Relaxed structures: Ba3Se2Te

In Ba3Se2Te, every Ba atom was replaced by Ca or Sr. Each began in the structure of Ba3Se2Te, and the atoms and the lattice relaxed within its symmetry.

Ba3Se2Te (P-3m1), relaxed in LDA (GPAW):
{"group": "P-3m1", "cell": {"a": 4.679, "c": 11.499}, "sites": [["Ba", "1a", 0, 0, 0], ["Ba", "2d", "1/3", "2/3", 0.32], ["Se", "2d", "1/3", "2/3", 0.8398], ["Te", "1b", 0, 0, 0.5]]}

Ba3Se2Te (P-3m1), relaxed in N12 (VASP):
{"group": "P-3m1", "cell": {"a": 4.744, "c": 11.665}, "sites": [["Ba", "1a", 0, 0, 0], ["Ba", "2d", "1/3", "2/3", 0.3201], ["Se", "2d", "1/3", "2/3", 0.8398], ["Te", "1b", 0, 0, 0.5]]}

Ca3Se2Te (P-3m1), relaxed in N12 (VASP):
{"group": "P-3m1", "cell": {"a": 4.247, "c": 10.444}, "sites": [["Ca", "1a", 0, 0, 0], ["Ca", "2d", "1/3", "2/3", 0.3183], ["Se", "2d", "1/3", "2/3", 0.8404], ["Te", "1b", 0, 0, 0.5]]}

Sr3Se2Te (P-3m1), relaxed in N12 (VASP):
{"group": "P-3m1", "cell": {"a": 4.488, "c": 11.036}, "sites": [["Se", "2d", "1/3", "2/3", 0.8399], ["Sr", "1a", 0, 0, 0], ["Sr", "2d", "1/3", "2/3", 0.3196], ["Te", "1b", 0, 0, 0.5]]}

Sr3Se2Te (P-3m1), held on the lattice of Ba3Se2Te, relaxed in r2SCAN (VASP):
{"group": "P-3m1", "cell": {"a": 4.791, "c": 11.769}, "sites": [["Se", "2d", "1/3", "2/3", 0.8396], ["Sr", "1a", 0, 0, 0], ["Sr", "2d", "1/3", "2/3", 0.3208], ["Te", "1b", 0, 0, 0.5]]}

Sr3Se2Te (P-3m1), held on the lattice of Ba3Se2Te, relaxed in PBEsol (VASP):
{"group": "P-3m1", "cell": {"a": 4.717, "c": 11.595}, "sites": [["Se", "2d", "1/3", "2/3", 0.8396], ["Sr", "1a", 0, 0, 0], ["Sr", "2d", "1/3", "2/3", 0.3206], ["Te", "1b", 0, 0, 0.5]]}

Sr3Se2Te (P-3m1), held on the lattice of Ba3Se2Te, relaxed in LDA (GPAW):
{"group": "P-3m1", "cell": {"a": 4.679, "c": 11.5}, "sites": [["Se", "2d", "1/3", "2/3", 0.8396], ["Sr", "1a", 0, 0, 0], ["Sr", "2d", "1/3", "2/3", 0.3205], ["Te", "1b", 0, 0, 0.5]]}

Sr3Se2Te (P-3m1), held on the lattice of Ba3Se2Te, relaxed in N12 (VASP):
{"group": "P-3m1", "cell": {"a": 4.744, "c": 11.665}, "sites": [["Se", "2d", "1/3", "2/3", 0.8396], ["Sr", "1a", 0, 0, 0], ["Sr", "2d", "1/3", "2/3", 0.3206], ["Te", "1b", 0, 0, 0.5]]}
